Relaxed structures: Ga4Se3S

The S and Se atoms of Ga4Se3S were arranged in different patterns on the sites that they share. All patterns used one cell of 16 atoms with 8 of these sites, and the atoms and the lattice relaxed.

Ga4Se3S (P3m1), P3m1 order with 17% unlike pairs, relaxed in PBE+D3(BJ) (VASP):
{"group": "P3m1", "cell": {"a": 3.727, "c": 15.699}, "sites": [["Ga", "1a", 0, 0, 0.4249], ["Ga", "1a", 0, 0, 0.5804], ["Ga", "1b", "1/3", "2/3", 0.0726], ["Ga", "1b", "1/3", "2/3", 0.9168], ["S", "1a", 0, 0, 0.8515], ["Se", "1a", 0, 0, 0.1489], ["Se", "1c", "2/3", "1/3", 0.3484], ["Se", "1c", "2/3", "1/3", 0.6566]]}

Ga4Se3S (P-6m2), relaxed in PBE+D3(BJ) (VASP):
{"group": "P-6m2", "cell": {"a": 3.727, "c": 31.415}, "sites": [["Ga", "2g", 0, 0, 0.2152], ["Ga", "2g", 0, 0, 0.2929], ["Ga", "2h", "1/3", "2/3", 0.0389], ["Ga", "2h", "1/3", "2/3", 0.461], ["S", "2g", 0, 0, 0.4284], ["Se", "2g", 0, 0, 0.077], ["Se", "2i", "2/3", "1/3", 0.177], ["Se", "2i", "2/3", "1/3", 0.3311]]}

Ga4Se3S (P3m1), P3m1 order with 0% unlike pairs, relaxed in PBE+D3(BJ) (VASP):
{"group": "P3m1", "cell": {"a": 3.728, "c": 31.418}, "sites": [["Ga", "1a", 0, 0, 0.2053], ["Ga", "1a", 0, 0, 0.2831], ["Ga", "1a", 0, 0, 0.7129], ["Ga", "1a", 0, 0, 0.7906], ["Ga", "1b", "1/3", "2/3", 0.0447], ["Ga", "1b", "1/3", "2/3", 0.4591], ["Ga", "1b", "1/3", "2/3", 0.5368], ["Ga", "1b", "1/3", "2/3", 0.9668], ["S", "1a", 0, 0, 0.0772], ["S", "1c", "2/3", "1/3", 0.1727], ["Se", "1a", 0, 0, 0.4209], ["Se", "1a", 0, 0, 0.5749], ["Se", "1a", 0, 0, 0.9287], ["Se", "1c", "2/3", "1/3", 0.3213], ["Se", "1c", "2/3", "1/3", 0.6747], ["Se", "1c", "2/3", "1/3", 0.8288]]}
